Relaxed structures: HfTiO4

Films of HfTiO4 with (001) faces were cut to different thicknesses. Each has the bulk's composition, and bare surfaces. Indices refer to the conventional cell of the ordered crystal (P2/c). The in-plane lattice was held at the bulk's, and all atoms relaxed.

The (001) surface of HfTiO4 (P2/c), 5.1 Å film, relaxed in PBE:
12
Lattice="5.6207 0 0 0 4.7853 0 0 0 17.4872" pbc="T T F"
O 3.15 1 6.64
O 0.439 1.21 6.718
Hf 4.635 0.078 7.552
Ti 1.855 1.9 7.566
O 0.788 3.582 8.106
O 3.564 3.173 8.23
O 2.057 1.178 9.258
O 4.833 0.769 9.382
Ti 3.766 2.451 9.922
Hf 0.986 4.273 9.935
O 5.181 3.141 10.77
O 2.471 3.351 10.847

The (001) surface of HfTiO4 (P2/c), 7.6 Å film, relaxed in PBE:
18
Lattice="5.6207 0 0 0 4.7853 0 0 0 20.026" pbc="T T F"
O 3.254 1.053 6.619
O 0.519 1.158 6.708
Ti 1.913 1.968 7.485
Hf 4.685 4.743 7.511
O 0.745 3.567 8.155
O 3.509 3.194 8.361
O 2.171 1.122 9.138
O 4.934 0.861 9.255
Ti 3.707 2.121 10.013
Hf 1.011 4.514 10.013
O 4.934 3.381 10.771
O 2.171 3.121 10.888
O 3.509 1.049 11.665
O 0.745 0.675 11.871
Ti 1.913 2.275 12.541
Hf 4.685 4.285 12.515
O 0.519 3.085 13.318
O 3.254 3.19 13.407
